Relaxed structures: GaF3

Films of GaF3 with (10-10) faces were cut to different thicknesses. Each has the bulk's composition, and bare surfaces. The in-plane lattice was held at the bulk's, and all atoms relaxed.

The (10-10) surface of GaF3 (R-3c), 4.3 Å film, relaxed in PBEsol (GPAW):
24
Lattice="4.9636 0 0 0 13.2946 0 0 0 16.1823" pbc="T T F"
F 1.498 4.927 5.643
F 3.465 11.574 5.643
F 1.374 2.272 6.765
F 3.589 8.919 6.765
F 3.815 3.298 6.955
F 1.148 9.945 6.955
Ga 2.101 4.09 7.088
Ga 2.862 10.737 7.088
F 4.052 0.581 7.593
F 0.912 7.228 7.593
Ga 0 2.216 8.091
F 2.892 5.539 8.091
Ga 0 8.863 8.091
F 2.072 12.187 8.091
F 0.912 3.85 8.589
F 4.052 10.498 8.589
Ga 2.862 0.342 9.094
Ga 2.101 6.989 9.094
F 1.148 1.133 9.227
F 3.815 7.781 9.227
F 3.589 2.16 9.417
F 1.374 8.807 9.417
F 1.498 6.152 10.54
F 3.465 12.8 10.54

The (10-10) surface of GaF3 (R-3c), 5.7 Å film, relaxed in PBEsol (GPAW):
32
Lattice="4.9636 0 0 0 13.2946 0 0 0 17.615" pbc="T T F"
F 1.786 5.084 5.593
F 3.177 11.731 5.593
F 0.791 1.13 6.589
F 4.173 7.778 6.589
F 4.087 3.329 6.73
F 0.877 9.977 6.73
Ga 2.613 4.419 7.002
Ga 2.35 11.066 7.002
Ga 0.038 2.03 7.948
Ga 4.926 8.677 7.948
F 1.517 3.358 8.07
F 3.446 10.005 8.07
F 3.371 1.044 8.157
F 1.593 7.691 8.157
F 3.243 5.623 8.28
F 1.721 12.27 8.28
F 4.203 3.24 9.335
F 0.761 9.888 9.335
F 0.889 1.172 9.458
F 0.965 5.505 9.545
F 4.075 7.82 9.458
F 3.999 12.153 9.545
Ga 2.52 0.186 9.667
Ga 2.444 6.833 9.667
Ga 4.832 4.444 10.613
Ga 0.131 11.091 10.613
F 3.358 5.534 10.885
F 1.605 12.181 10.885
F 3.273 1.086 11.026
F 1.691 7.733 11.026
F 0.696 3.78 12.022
F 4.268 10.427 12.022

The (10-10) surface of GaF3 (R-3c), 7.2 Å film, relaxed in PBEsol (GPAW):
40
Lattice="4.9636 0 0 0 13.2946 0 0 0 19.0477" pbc="T T F"
F 1.782 4.792 5.348
F 3.182 11.44 5.348
F 0.757 1.209 6.73
F 4.207 7.856 6.73
F 4.15 3.348 6.786
Ga 2.583 4.319 6.847
F 0.814 9.995 6.786
Ga 2.381 10.966 6.847
F 3.164 5.675 7.986
F 1.799 12.322 7.986
Ga 0.066 2.135 8.114
F 1.584 3.396 8.103
Ga 4.898 8.783 8.114
F 3.379 10.043 8.103
F 3.36 1.19 8.316
F 1.604 7.837 8.316
Ga 2.482 0 9.524
F 0.914 1.089 9.52
F 4.366 3.324 9.524
F 0.914 5.558 9.528
Ga 2.482 6.647 9.524
F 4.05 7.736 9.52
F 0.598 9.971 9.524
F 4.05 12.206 9.528
F 3.36 5.458 10.731
F 1.604 12.105 10.731
F 1.584 3.252 10.945
Ga 0.066 4.512 10.934
F 3.379 9.899 10.945
Ga 4.898 11.159 10.934
F 3.164 0.973 11.062
F 1.799 7.62 11.062
Ga 2.583 2.329 12.201
Ga 2.381 8.976 12.201
F 4.15 3.3 12.261
F 0.757 5.439 12.317
F 0.814 9.947 12.261
F 4.207 12.086 12.317
F 1.782 1.855 13.699
F 3.182 8.502 13.699
